Relaxed structures: As2Te3

Biaxial strain was applied to As2Te3 in the (001) plane. Positive strain is tensile. The atoms and the rest of the lattice relaxed, so that the only stress is the imposed one.

As2Te3 (C2/m), relaxed in LDA (Quantum ESPRESSO):
{"group": "C2/m", "cell": {"a": 13.861, "b": 4.015, "c": 9.674, "beta": 96.94}, "sites": [["As", "4i", 0.1124, 0, 0.4482], ["As", "4i", 0.1997, 0.5, 0.1419], ["Te", "4i", 0.025, 0.5, 0.2815], ["Te", "4i", 0.1208, 0, 0.9596], ["Te", "4i", 0.2171, 0.5, 0.6572]]}

As2Te3 (C2/m), relaxed in r2SCAN+D4+SOC (our DFT code):
{"group": "C2/m", "cell": {"a": 14.681, "b": 4.026, "c": 10.022, "beta": 94.73}, "sites": [["As", "4i", 0.1183, 0, 0.4381], ["As", "4i", 0.2055, 0.5, 0.1415], ["Te", "4i", 0.0358, 0.5, 0.2882], ["Te", "4i", 0.1288, 0, 0.9686], ["Te", "4i", 0.2215, 0.5, 0.6641]]}

As2Te3 (C2/m), relaxed in SCAN+rVV10 (VASP):
{"group": "C2/m", "cell": {"a": 14.476, "b": 4.026, "c": 9.855, "beta": 95.5}, "sites": [["As", "4i", 0.1189, 0, 0.4452], ["As", "4i", 0.2031, 0.5, 0.142], ["Te", "4i", 0.0348, 0.5, 0.2888], ["Te", "4i", 0.1272, 0, 0.9657], ["Te", "4i", 0.2195, 0.5, 0.6609]]}

As2Te3 (C2/m), -2% biaxial strain in the (001) plane, relaxed in HSE06+D3 (VASP):
{"group": "C2/m", "cell": {"a": 14.176, "b": 3.912, "c": 10.053, "beta": 94.86}, "sites": [["As", "4i", 0.1136, 0, 0.4354], ["As", "4i", 0.2059, 0.5, 0.1426], ["Te", "4i", 0.03, 0.5, 0.2833], ["Te", "4i", 0.1264, 0, 0.9695], ["Te", "4i", 0.2199, 0.5, 0.6616]]}

As2Te3 (C2/m), -2% biaxial strain in the (001) plane, relaxed in rVV10 (our DFT code):
{"group": "C2/m", "cell": {"a": 14.249, "b": 4.054, "c": 10.358, "beta": 96.31}, "sites": [["As", "4i", 0.113, 0, 0.4381], ["As", "4i", 0.2035, 0.5, 0.1415], ["Te", "4i", 0.0268, 0.5, 0.2826], ["Te", "4i", 0.1232, 0, 0.9665], ["Te", "4i", 0.2172, 0.5, 0.6589]]}

As2Te3 (C2/m), -2% biaxial strain in the (001) plane, relaxed in r2SCAN+D3(BJ) (our DFT code):
{"group": "C2/m", "cell": {"a": 14.28, "b": 3.938, "c": 10.118, "beta": 94.58}, "sites": [["As", "4i", 0.1157, 0, 0.4381], ["As", "4i", 0.2052, 0.5, 0.1424], ["Te", "4i", 0.0315, 0.5, 0.2868], ["Te", "4i", 0.1261, 0, 0.97], ["Te", "4i", 0.2191, 0.5, 0.6623]]}

As2Te3 (C2/m), -2% biaxial strain in the (001) plane, relaxed in r2SCAN+D4+SOC (our DFT code):
{"group": "C2/m", "cell": {"a": 14.392, "b": 3.945, "c": 10.169, "beta": 94.32}, "sites": [["As", "4i", 0.116, 0, 0.437], ["As", "4i", 0.2058, 0.5, 0.1423], ["Te", "4i", 0.0326, 0.5, 0.2872], ["Te", "4i", 0.1269, 0, 0.9708], ["Te", "4i", 0.2198, 0.5, 0.6634]]}

As2Te3 (C2/m), -2% biaxial strain in the (001) plane, relaxed in SCAN+rVV10 (VASP):
{"group": "C2/m", "cell": {"a": 14.18, "b": 3.945, "c": 10.012, "beta": 95.17}, "sites": [["As", "4i", 0.1169, 0, 0.4442], ["As", "4i", 0.2037, 0.5, 0.1433], ["Te", "4i", 0.0316, 0.5, 0.2877], ["Te", "4i", 0.1253, 0, 0.9687], ["Te", "4i", 0.217, 0.5, 0.6593]]}

As2Te3 (C2/m), -1% biaxial strain in the (001) plane, relaxed in HSE06+D3 (VASP):
{"group": "C2/m", "cell": {"a": 14.32, "b": 3.952, "c": 9.987, "beta": 95.1}, "sites": [["As", "4i", 0.1151, 0, 0.4357], ["As", "4i", 0.2058, 0.5, 0.142], ["Te", "4i", 0.0317, 0.5, 0.2837], ["Te", "4i", 0.1274, 0, 0.9683], ["Te", "4i", 0.2206, 0.5, 0.6621]]}

As2Te3 (C2/m), -1% biaxial strain in the (001) plane, relaxed in rVV10 (our DFT code):
{"group": "C2/m", "cell": {"a": 14.394, "b": 4.096, "c": 10.268, "beta": 96.46}, "sites": [["As", "4i", 0.1144, 0, 0.4387], ["As", "4i", 0.2031, 0.5, 0.1408], ["Te", "4i", 0.0282, 0.5, 0.2833], ["Te", "4i", 0.124, 0, 0.965], ["Te", "4i", 0.2181, 0.5, 0.6596]]}

As2Te3 (C2/m), -1% biaxial strain in the (001) plane, relaxed in r2SCAN+D3(BJ) (our DFT code):
{"group": "C2/m", "cell": {"a": 14.425, "b": 3.978, "c": 10.045, "beta": 94.74}, "sites": [["As", "4i", 0.1168, 0, 0.4386], ["As", "4i", 0.2051, 0.5, 0.142], ["Te", "4i", 0.0331, 0.5, 0.2873], ["Te", "4i", 0.1271, 0, 0.9689], ["Te", "4i", 0.22, 0.5, 0.6628]]}

As2Te3 (C2/m), -1% biaxial strain in the (001) plane, relaxed in r2SCAN+D4+SOC (our DFT code):
{"group": "C2/m", "cell": {"a": 14.538, "b": 3.985, "c": 10.095, "beta": 94.49}, "sites": [["As", "4i", 0.1172, 0, 0.4375], ["As", "4i", 0.2057, 0.5, 0.1418], ["Te", "4i", 0.0342, 0.5, 0.2878], ["Te", "4i", 0.1279, 0, 0.9698], ["Te", "4i", 0.2207, 0.5, 0.6638]]}

As2Te3 (C2/m), -1% biaxial strain in the (001) plane, relaxed in SCAN+rVV10 (VASP):
{"group": "C2/m", "cell": {"a": 14.324, "b": 3.985, "c": 9.934, "beta": 95.3}, "sites": [["As", "4i", 0.118, 0, 0.4448], ["As", "4i", 0.2034, 0.5, 0.1427], ["Te", "4i", 0.0332, 0.5, 0.2884], ["Te", "4i", 0.1262, 0, 0.9673], ["Te", "4i", 0.2182, 0.5, 0.6601]]}

As2Te3 (C2/m), +1% biaxial strain in the (001) plane, relaxed in HSE06+D3 (VASP):
{"group": "C2/m", "cell": {"a": 14.608, "b": 4.032, "c": 9.856, "beta": 95.66}, "sites": [["As", "4i", 0.1174, 0, 0.4362], ["As", "4i", 0.2056, 0.5, 0.1411], ["Te", "4i", 0.0351, 0.5, 0.2843], ["Te", "4i", 0.1295, 0, 0.9657], ["Te", "4i", 0.2224, 0.5, 0.6628]]}

As2Te3 (C2/m), +1% biaxial strain in the (001) plane, relaxed in rVV10 (our DFT code):
{"group": "C2/m", "cell": {"a": 14.685, "b": 4.179, "c": 10.093, "beta": 96.92}, "sites": [["As", "4i", 0.1166, 0, 0.4395], ["As", "4i", 0.2023, 0.5, 0.1394], ["Te", "4i", 0.0311, 0.5, 0.2837], ["Te", "4i", 0.1257, 0, 0.9616], ["Te", "4i", 0.22, 0.5, 0.6607]]}

As2Te3 (C2/m), +1% biaxial strain in the (001) plane, relaxed in r2SCAN+D3(BJ) (our DFT code):
{"group": "C2/m", "cell": {"a": 14.716, "b": 4.059, "c": 9.895, "beta": 95.24}, "sites": [["As", "4i", 0.1188, 0, 0.4394], ["As", "4i", 0.2047, 0.5, 0.1411], ["Te", "4i", 0.0361, 0.5, 0.2877], ["Te", "4i", 0.129, 0, 0.9661], ["Te", "4i", 0.222, 0.5, 0.6635]]}

As2Te3 (C2/m), +1% biaxial strain in the (001) plane, relaxed in r2SCAN+D4+SOC (our DFT code):
{"group": "C2/m", "cell": {"a": 14.831, "b": 4.066, "c": 9.946, "beta": 95.0}, "sites": [["As", "4i", 0.1193, 0, 0.4384], ["As", "4i", 0.2053, 0.5, 0.141], ["Te", "4i", 0.0374, 0.5, 0.2883], ["Te", "4i", 0.1298, 0, 0.9672], ["Te", "4i", 0.2224, 0.5, 0.6644]]}

As2Te3 (C2/m), +1% biaxial strain in the (001) plane, relaxed in SCAN+rVV10 (VASP):
{"group": "C2/m", "cell": {"a": 14.613, "b": 4.065, "c": 9.778, "beta": 95.71}, "sites": [["As", "4i", 0.1197, 0, 0.4455], ["As", "4i", 0.2028, 0.5, 0.1414], ["Te", "4i", 0.0362, 0.5, 0.289], ["Te", "4i", 0.128, 0, 0.9644], ["Te", "4i", 0.2206, 0.5, 0.6614]]}

As2Te3 (C2/m), +2% biaxial strain in the (001) plane, relaxed in HSE06+D3 (VASP):
{"group": "C2/m", "cell": {"a": 14.752, "b": 4.072, "c": 9.791, "beta": 96.07}, "sites": [["As", "4i", 0.1184, 0, 0.4361], ["As", "4i", 0.2054, 0.5, 0.1405], ["Te", "4i", 0.0367, 0.5, 0.2839], ["Te", "4i", 0.1306, 0, 0.964], ["Te", "4i", 0.2233, 0.5, 0.663]]}

As2Te3 (C2/m), +2% biaxial strain in the (001) plane, relaxed in rVV10 (our DFT code):
{"group": "C2/m", "cell": {"a": 14.83, "b": 4.22, "c": 10.006, "beta": 97.25}, "sites": [["As", "4i", 0.1176, 0, 0.4398], ["As", "4i", 0.2018, 0.5, 0.1385], ["Te", "4i", 0.0325, 0.5, 0.2836], ["Te", "4i", 0.1266, 0, 0.9594], ["Te", "4i", 0.2211, 0.5, 0.6612]]}

As2Te3 (C2/m), +2% biaxial strain in the (001) plane, relaxed in r2SCAN+D3(BJ) (our DFT code):
{"group": "C2/m", "cell": {"a": 14.861, "b": 4.099, "c": 9.821, "beta": 95.57}, "sites": [["As", "4i", 0.1196, 0, 0.4396], ["As", "4i", 0.2045, 0.5, 0.1405], ["Te", "4i", 0.0376, 0.5, 0.2875], ["Te", "4i", 0.1299, 0, 0.9645], ["Te", "4i", 0.223, 0.5, 0.6637]]}

As2Te3 (C2/m), +2% biaxial strain in the (001) plane, relaxed in LDA (Quantum ESPRESSO):
{"group": "C2/m", "cell": {"a": 14.137, "b": 4.097, "c": 9.497, "beta": 97.28}, "sites": [["As", "4i", 0.1152, 0, 0.4486], ["As", "4i", 0.1988, 0.5, 0.14], ["Te", "4i", 0.0283, 0.5, 0.2823], ["Te", "4i", 0.1224, 0, 0.9562], ["Te", "4i", 0.2192, 0.5, 0.6592]]}

As2Te3 (C2/m), +2% biaxial strain in the (001) plane, relaxed in r2SCAN+D4+SOC (our DFT code):
{"group": "C2/m", "cell": {"a": 14.977, "b": 4.106, "c": 9.874, "beta": 95.33}, "sites": [["As", "4i", 0.1202, 0, 0.4386], ["As", "4i", 0.2052, 0.5, 0.1405], ["Te", "4i", 0.0389, 0.5, 0.2881], ["Te", "4i", 0.1308, 0, 0.9657], ["Te", "4i", 0.2234, 0.5, 0.6646]]}

As2Te3 (C2/m), +2% biaxial strain in the (001) plane, relaxed in SCAN+rVV10 (VASP):
{"group": "C2/m", "cell": {"a": 14.757, "b": 4.106, "c": 9.709, "beta": 96.04}, "sites": [["As", "4i", 0.1205, 0, 0.4451], ["As", "4i", 0.2026, 0.5, 0.1407], ["Te", "4i", 0.0375, 0.5, 0.2887], ["Te", "4i", 0.1291, 0, 0.9625], ["Te", "4i", 0.2218, 0.5, 0.662]]}

As2Te3 (C2/m), +2% biaxial strain in the (001) plane, other dimensions held, relaxed in HSE06+D3 (VASP):
{"group": "C2/m", "cell": {"a": 14.754, "b": 4.072, "c": 9.924, "beta": 95.48}, "sites": [["As", "4i", 0.1193, 0, 0.4343], ["As", "4i", 0.2066, 0.5, 0.141], ["Te", "4i", 0.0378, 0.5, 0.2853], ["Te", "4i", 0.1309, 0, 0.9685], ["Te", "4i", 0.2223, 0.5, 0.6647]]}

As2Te3 (C2/m), +2% biaxial strain in the (001) plane, other dimensions held, relaxed in rVV10 (our DFT code):
{"group": "C2/m", "cell": {"a": 14.83, "b": 4.22, "c": 10.182, "beta": 96.8}, "sites": [["As", "4i", 0.1183, 0, 0.4374], ["As", "4i", 0.2036, 0.5, 0.1394], ["Te", "4i", 0.0335, 0.5, 0.2849], ["Te", "4i", 0.1272, 0, 0.9641], ["Te", "4i", 0.2201, 0.5, 0.6621]]}

As2Te3 (C2/m), +2% biaxial strain in the (001) plane, other dimensions held, relaxed in r2SCAN+D3(BJ) (our DFT code):
{"group": "C2/m", "cell": {"a": 14.862, "b": 4.099, "c": 9.971, "beta": 95.13}, "sites": [["As", "4i", 0.1204, 0, 0.4371], ["As", "4i", 0.2059, 0.5, 0.141], ["Te", "4i", 0.0385, 0.5, 0.2885], ["Te", "4i", 0.1304, 0, 0.9686], ["Te", "4i", 0.2221, 0.5, 0.6651]]}

As2Te3 (C2/m), +2% biaxial strain in the (001) plane, other dimensions held, relaxed in r2SCAN+D4+SOC (our DFT code):
{"group": "C2/m", "cell": {"a": 14.978, "b": 4.106, "c": 10.023, "beta": 94.91}, "sites": [["As", "4i", 0.1209, 0, 0.436], ["As", "4i", 0.2065, 0.5, 0.1409], ["Te", "4i", 0.0398, 0.5, 0.2889], ["Te", "4i", 0.1313, 0, 0.9696], ["Te", "4i", 0.2225, 0.5, 0.666]]}

As2Te3 (C2/m), +2% biaxial strain in the (001) plane, other dimensions held, relaxed in SCAN+rVV10 (VASP):
{"group": "C2/m", "cell": {"a": 14.758, "b": 4.106, "c": 9.861, "beta": 95.72}, "sites": [["As", "4i", 0.1212, 0, 0.4422], ["As", "4i", 0.2044, 0.5, 0.1416], ["Te", "4i", 0.0387, 0.5, 0.289], ["Te", "4i", 0.1296, 0, 0.9671], ["Te", "4i", 0.2206, 0.5, 0.6626]]}
